Monoclinic CrNbSe4 from first principles

The starting structure is that of PtSe2 (P-3m1), with Pt replaced by equal parts of Cr and Nb in one ordered arrangement.

The geometry is from rev-vdW-DF2 (VASP, 500 eV cutoff) under symmetry constraints.

Computing times, on virtual CPUs of a shared server
Method | k-points | One run
rev-vdW-DF2 (VASP) | 6×10×6 | 2.9 min on 6 CPUs
One run is the wall time to compute the 6-atom cell from scratch, at fixed geometry with those k-points, plus any analysis of its bands, orbitals and charges, which differs between methods.

The density of states is a broadened average over interpolated bands, and can be 20% or more from the value at the Fermi level itself. The spins were started parallel, and another order may lie lower.

data_CrNbSe4
_symmetry_space_group_name_H-M 'P2/m'
_symmetry_Int_Tables_number 10
_cell_length_a 5.919
_cell_length_b 3.479
_cell_length_c 6.148
_cell_angle_alpha 90
_cell_angle_beta 90.45
_cell_angle_gamma 90
loop_
_atom_site_label
_atom_site_fract_x
_atom_site_fract_y
_atom_site_fract_z
Cr1 0.5 0.5 0
Se1 0.1781 0.5 0.2651
Se2 0.6563 0 0.2526
Nb1 0 0 0

Method | Formation energy (eV/atom) | Spin moment per atom (μB) | Volume per atom (Å³) | Density of states at E_F (states/eV per atom)
rev-vdW-DF2 | −0.641 | 0.40 | 21.10 | 0.46

It has no band gap in rev-vdW-DF2, and the states at the Fermi level are mainly Cr d, Se p and Nb d.